Relaxed structures: Nb2GaN

One point defect at a time was put into Nb2GaN: Nb-on-Ga antisite; B interstitial; Ar interstitial. The perfect cell has 32 atoms. Its lattice was held, and the atoms relaxed.

Nb2GaN (P63/mmc), relaxed in r2SCAN (doubtful: it relaxed to a cell whose proportions differ from the given one's by over 8%):
{"group": "P6_3/mmc", "cell": {"a": 2.984, "c": 14.338}, "sites": [["Ga", "2d", "1/3", "2/3", 0.75], ["N", "2a", 0, 0, 0], ["Nb", "4f", "1/3", "2/3", 0.0953]]}

A neutral Nb-on-Ga antisite in Nb2GaN (P63/mmc), 32-atom cell, relaxed in PBEsol:
{"group": "P-6m2", "cell": {"a": 6.248, "c": 13.193}, "sites": [["Ga", "1f", "2/3", "1/3", 0.5], ["Ga", "3j", 0.0172, 0.5086, 0], ["Ga", "3k", 0.162, 0.324, 0.5], ["N", "2h", "1/3", "2/3", 0.254], ["N", "6n", 0.3419, 0.1709, 0.2512], ["Nb", "1a", 0, 0, 0], ["Nb", "2g", 0, 0, 0.3366], ["Nb", "2i", "2/3", "1/3", 0.1576], ["Nb", "6n", 0.1663, 0.3327, 0.1668], ["Nb", "6n", 0.5004, 0.0008, 0.3422]]}

A neutral Nb-on-Ga antisite in Nb2GaN (P63/mmc), 32-atom cell, relaxed in r2SCAN (doubtful: it relaxed to a cell whose proportions differ from the given one's by over 8%):
{"group": "P-6m2", "cell": {"a": 5.968, "c": 14.338}, "sites": [["Ga", "1f", "2/3", "1/3", 0.5], ["Ga", "3j", 0.0175, 0.5087, 0], ["Ga", "3k", 0.1658, 0.3316, 0.5], ["N", "2h", "1/3", "2/3", 0.253], ["N", "6n", 0.3386, 0.1693, 0.2514], ["Nb", "1a", 0, 0, 0], ["Nb", "2g", 0, 0, 0.3459], ["Nb", "2i", "2/3", "1/3", 0.1515], ["Nb", "6n", 0.1671, 0.3342, 0.1599], ["Nb", "6n", 0.5002, 0.0003, 0.3465]]}

A neutral B interstitial in Nb2GaN (P63/mmc), 32-atom cell, relaxed in PBEsol:
{"group": "P-6m2", "cell": {"a": 6.248, "c": 13.193}, "sites": [["B", "1d", "1/3", "2/3", 0.5], ["Ga", "1a", 0, 0, 0], ["Ga", "1f", "2/3", "1/3", 0.5], ["Ga", "3j", 0.0158, 0.5079, 0], ["Ga", "3k", 0.1408, 0.2817, 0.5], ["N", "2h", "1/3", "2/3", 0.2524], ["N", "6n", 0.3511, 0.1756, 0.2532], ["Nb", "2g", 0, 0, 0.3294], ["Nb", "2i", "2/3", "1/3", 0.1553], ["Nb", "6n", 0.006, 0.503, 0.3466], ["Nb", "6n", 0.1669, 0.3337, 0.1661]]}

A neutral B interstitial in Nb2GaN (P63/mmc), 32-atom cell, relaxed in r2SCAN (doubtful: it relaxed to a cell whose proportions differ from the given one's by over 8%):
{"group": "P-6m2", "cell": {"a": 5.968, "c": 14.338}, "sites": [["B", "1d", "1/3", "2/3", 0.5], ["Ga", "1a", 0, 0, 0], ["Ga", "1f", "2/3", "1/3", 0.5], ["Ga", "3j", 0.0032, 0.5016, 0], ["Ga", "3k", 0.1388, 0.2775, 0.5], ["N", "2h", "1/3", "2/3", 0.2538], ["N", "6n", 0.3428, 0.1714, 0.2522], ["Nb", "2g", 0, 0, 0.3374], ["Nb", "2i", "2/3", "1/3", 0.1558], ["Nb", "6n", 0.0026, 0.5013, 0.3507], ["Nb", "6n", 0.1671, 0.3343, 0.1574]]}

A neutral Ar interstitial in Nb2GaN (P63/mmc), 32-atom cell, relaxed in PBEsol:
33
Lattice="6.2481 0 0 -3.124 5.411 0 0 0 13.1928" pbc="T T T"
N 0.095 0.045 0.086
N 3.132 0.059 0.086
N 1.602 2.683 0.086
Nb 4.736 0.952 1.196
Nb 0.027 3.625 1.197
Nb 3.19 3.621 1.197
Nb 1.609 0.929 1.301
Ga -0.009 1.867 3.298
Ga 3.231 1.861 3.298
Ga -1.517 4.47 3.298
Ga 1.609 4.537 3.298
Nb 1.609 0.929 5.296
Nb 4.736 0.952 5.4
Nb 0.027 3.625 5.4
Nb 3.19 3.621 5.399
N 0.095 0.045 6.51
N 3.132 0.059 6.51
N 1.602 2.683 6.51
N -1.515 2.733 6.63
Nb 1.609 4.536 7.586
Nb 0.1 1.803 7.687
Nb 3.122 1.799 7.688
Nb -1.516 4.595 7.688
Ga 3.704 0.083 9.895
Ga 1.61 0.929 9.895
Ar -1.518 2.736 9.895
Ga 1.293 3.167 9.895
Ga 2.951 4.952 9.895
Nb 0.1 1.803 12.102
Nb 3.122 1.799 12.101
Nb -1.516 4.595 12.101
Nb 1.609 4.536 12.203
N -1.515 2.733 13.159

A neutral Ar interstitial in Nb2GaN (P63/mmc), 32-atom cell, relaxed in r2SCAN:
33
Lattice="5.9678 0 0 -2.9839 5.1683 0 0 0 14.3378" pbc="T T T"
N -1.447 2.61 0.047
N 0.082 0.035 0.08
N 3.003 0.054 0.08
N 1.525 2.573 0.081
Nb 1.537 0.887 1.44
Nb 4.523 0.892 1.408
Nb 0.04 3.471 1.408
Nb 3.032 3.467 1.408
Ga 0.031 1.764 3.584
Ga 3.049 1.754 3.584
Ga -1.453 4.313 3.584
Ga 1.537 4.333 3.584
Nb 1.537 0.887 5.729
Nb 4.523 0.892 5.761
Nb 0.04 3.471 5.761
Nb 3.032 3.467 5.761
N 0.082 0.035 7.088
N 3.003 0.054 7.089
N -1.447 2.61 7.122
N 1.525 2.573 7.088
Nb 1.537 4.333 8.39
Nb 0.077 1.736 8.454
Nb 3.002 1.728 8.453
Nb -1.452 4.367 8.453
Ga 3.592 0.133 10.753
Ga 1.538 0.887 10.753
Ar -1.447 2.612 10.753
Ga 1.165 3.043 10.753
Ga 2.84 4.656 10.753
Nb 0.077 1.736 13.052
Nb 3.002 1.728 13.053
Nb 1.537 4.333 13.117
Nb -1.452 4.367 13.054
